WTa5Cr2N8 (C2/m)

WTa5Cr2N8 was built from WMo5Cr2N8 (Cm; itself made from MoN by substitution) by replacing Mo by Ta.

Method
PBEsol: plane-wave DFT (our DFT code), gave the structure
HSE06: hybrid DFT (our DFT code), at the PBEsol geometry
MACE-MPA-0: machine-learned potential, relaxed for itself

Computing times, on virtual CPUs of a shared Intel Xeon (Granite Rapids) server
Method | k-points | One run
PBEsol (our DFT code) | 6×6×5 | 2.5 min on 6 CPUs
r2SCAN (VASP) | 6×6×5 | not given
HSE06 (our DFT code) | 3×3×3 | 6.6 min on 6 CPUs
MACE-MPA-0 | n/a | 1.1 s on 1 CPU
One run is the wall time to compute the 16-atom cell from scratch, at fixed geometry with those k-points, plus any analysis of its bands, orbitals and charges, which differs between methods.

The spins were started parallel, and another order may lie lower. A review of the runs doubts the spin moment per atom from r2SCAN (VASP), as the run may have ended in a false, metastable or unconverged electronic or spin state.

Properties
Property | Method and value
Formation energy (eV/atom) | PBEsol gives −0.899, MACE-MPA-0 gives −0.771
Spin moment per atom (μB) | PBEsol gives 0.07, HSE06 gives 0.21
Volume per atom (Å³) | PBEsol gives 9.91, MACE-MPA-0 gives 10.24
Bulk modulus (GPa) | MACE-MPA-0 gives 354

It has no band gap in PBEsol, and the states at the Fermi level are mainly Cr d and Ta d. Local-orbital PBE in the program CP2K has no result, as it didn't converge within the allowed steps.

Stability
At 0 K, MACE-MPA-0 finds no imaginary vibration at the zone centre.

Structure
The crystal is monoclinic (C2/m). Its primitive cell in POSCAR format:
WTa5Cr2N8
1.0
4.9008 -2.8658 0.0027
4.9008 2.8658 0.0027
0.0031 0 5.6474
N Cr Ta W
8 2 5 1
Direct
0.1697 0.1697 0.2693
0.3335 0.8353 0.7525
0.8353 0.3335 0.7525
0.1647 0.6665 0.2658
0.6665 0.1647 0.2658
0.8303 0.8303 0.749
0.3296 0.3296 0.748
0.6704 0.6704 0.2701
0.5 0 0.5091
0 0.5 0.5091
0.5 0.5 0.5091
0 0.5 0.0091
0.5 0 0.0091
0.5 0.5 0.0091
0 0 0.5091
0 0 0.0091